Relaxed structures: PtAgCu2

In PtAgCu2, every Ag atom was replaced by Ti or Rh. Each began in the structure of PtAgCu2, and the atoms and the lattice relaxed within its symmetry.

PtAgCu2 (Cmmm), relaxed in PBEsol (our DFT code):
{"group": "Cmmm", "cell": {"a": 5.605, "b": 6.894, "c": 2.801}, "sites": [["Ag", "2b", 0, 0.5, 0], ["Cu", "4f", 0.25, 0.25, 0.5], ["Pt", "2a", 0, 0, 0]]}

PtAgCu2 (Cmmm), relaxed in OFR2 (VASP):
{"group": "Cmmm", "cell": {"a": 5.608, "b": 6.9, "c": 2.808}, "sites": [["Ag", "2b", 0, 0.5, 0], ["Cu", "4f", 0.25, 0.25, 0.5], ["Pt", "2a", 0, 0, 0]]}

PtAgCu2 (Cmmm), relaxed in HSE06 (our DFT code):
{"group": "Cmmm", "cell": {"a": 5.682, "b": 6.97, "c": 2.841}, "sites": [["Ag", "2b", 0, 0.5, 0], ["Cu", "4f", 0.25, 0.25, 0.5], ["Pt", "2a", 0, 0, 0]]}

PtAgCu2 (Cmmm), relaxed in HISS (our DFT code):
{"group": "Cmmm", "cell": {"a": 5.702, "b": 6.888, "c": 2.854}, "sites": [["Ag", "2b", 0, 0.5, 0], ["Cu", "4f", 0.25, 0.25, 0.5], ["Pt", "2a", 0, 0, 0]]}

PtAgCu2 (Cmmm), relaxed in optB88-vdW (CP2K):
{"group": "Cmmm", "cell": {"a": 5.734, "b": 7.061, "c": 2.863}, "sites": [["Ag", "2b", 0, 0.5, 0], ["Cu", "4f", 0.25, 0.25, 0.5], ["Pt", "2a", 0, 0, 0]]}

PtTiCu2 (Cmmm), relaxed in PBEsol (our DFT code):
{"group": "Cmmm", "cell": {"a": 5.159, "b": 7.555, "c": 2.754}, "sites": [["Cu", "4f", 0.25, 0.25, 0.5], ["Pt", "2a", 0, 0, 0], ["Ti", "2b", 0, 0.5, 0]]}

PtTiCu2 (Cmmm), relaxed in OFR2 (VASP):
{"group": "Cmmm", "cell": {"a": 5.171, "b": 7.552, "c": 2.764}, "sites": [["Cu", "4f", 0.25, 0.25, 0.5], ["Pt", "2a", 0, 0, 0], ["Ti", "2b", 0, 0.5, 0]]}

PtTiCu2 (Cmmm), relaxed in HSE06 (our DFT code):
{"group": "Cmmm", "cell": {"a": 5.154, "b": 7.8, "c": 2.751}, "sites": [["Cu", "4f", 0.25, 0.25, 0.5], ["Pt", "2a", 0, 0, 0], ["Ti", "2b", 0, 0.5, 0]]}

PtTiCu2 (Cmmm), relaxed in HISS (our DFT code):
{"group": "Cmmm", "cell": {"a": 5.135, "b": 7.822, "c": 2.738}, "sites": [["Cu", "4f", 0.25, 0.25, 0.5], ["Pt", "2a", 0, 0, 0], ["Ti", "2b", 0, 0.5, 0]]}

PtRhCu2 (Cmmm), relaxed in PBEsol (our DFT code):
{"group": "Cmmm", "cell": {"a": 5.406, "b": 7.126, "c": 2.687}, "sites": [["Cu", "4f", 0.25, 0.25, 0.5], ["Pt", "2a", 0, 0, 0], ["Rh", "2b", 0, 0.5, 0]]}

PtRhCu2 (Cmmm), relaxed in OFR2 (VASP):
{"group": "Cmmm", "cell": {"a": 5.415, "b": 7.132, "c": 2.691}, "sites": [["Cu", "4f", 0.25, 0.25, 0.5], ["Pt", "2a", 0, 0, 0], ["Rh", "2b", 0, 0.5, 0]]}

PtRhCu2 (Cmmm), relaxed in HSE06 (our DFT code):
{"group": "Cmmm", "cell": {"a": 5.477, "b": 7.185, "c": 2.698}, "sites": [["Cu", "4f", 0.25, 0.25, 0.5], ["Pt", "2a", 0, 0, 0], ["Rh", "2b", 0, 0.5, 0]]}

PtRhCu2 (Cmmm), relaxed in HISS (our DFT code):
{"group": "Cmmm", "cell": {"a": 5.466, "b": 7.227, "c": 2.677}, "sites": [["Cu", "4f", 0.25, 0.25, 0.5], ["Pt", "2a", 0, 0, 0], ["Rh", "2b", 0, 0.5, 0]]}

PtRhCu2 (Cmmm), relaxed in optB88-vdW (CP2K):
{"group": "Cmmm", "cell": {"a": 5.523, "b": 7.283, "c": 2.74}, "sites": [["Cu", "4f", 0.25, 0.25, 0.5], ["Pt", "2a", 0, 0, 0], ["Rh", "2b", 0, 0.5, 0]]}

PtRhCu2 (Cmmm), held on the lattice of PtAgCu2, spin-polarized, relaxed in r2SCAN (our DFT code):
{"group": "Cmmm", "cell": {"a": 5.666, "b": 6.872, "c": 2.833}, "sites": [["Cu", "4f", 0.25, 0.25, 0.5], ["Pt", "2a", 0, 0, 0], ["Rh", "2b", 0, 0.5, 0]]}

PtRhCu2 (Cmmm), held on the lattice of PtAgCu2, spin-polarized, relaxed in PBEsol (our DFT code):
{"group": "Cmmm", "cell": {"a": 5.605, "b": 6.894, "c": 2.801}, "sites": [["Cu", "4f", 0.25, 0.25, 0.5], ["Pt", "2a", 0, 0, 0], ["Rh", "2b", 0, 0.5, 0]]}

PtRhCu2 (Cmmm), held on the lattice of PtAgCu2, spin-polarized, relaxed in OFR2 (VASP):
{"group": "Cmmm", "cell": {"a": 5.608, "b": 6.9, "c": 2.808}, "sites": [["Cu", "4f", 0.25, 0.25, 0.5], ["Pt", "2a", 0, 0, 0], ["Rh", "2b", 0, 0.5, 0]]}

PtRhCu2 (Cmmm), held on the lattice of PtAgCu2, spin-polarized, relaxed in HSE06 (our DFT code):
{"group": "Cmmm", "cell": {"a": 5.682, "b": 6.97, "c": 2.841}, "sites": [["Cu", "4f", 0.25, 0.25, 0.5], ["Pt", "2a", 0, 0, 0], ["Rh", "2b", 0, 0.5, 0]]}

PtRhCu2 (Cmmm), held on the lattice of PtAgCu2, spin-polarized, relaxed in HISS (our DFT code):
{"group": "Cmmm", "cell": {"a": 5.702, "b": 6.888, "c": 2.854}, "sites": [["Cu", "4f", 0.25, 0.25, 0.5], ["Pt", "2a", 0, 0, 0], ["Rh", "2b", 0, 0.5, 0]]}
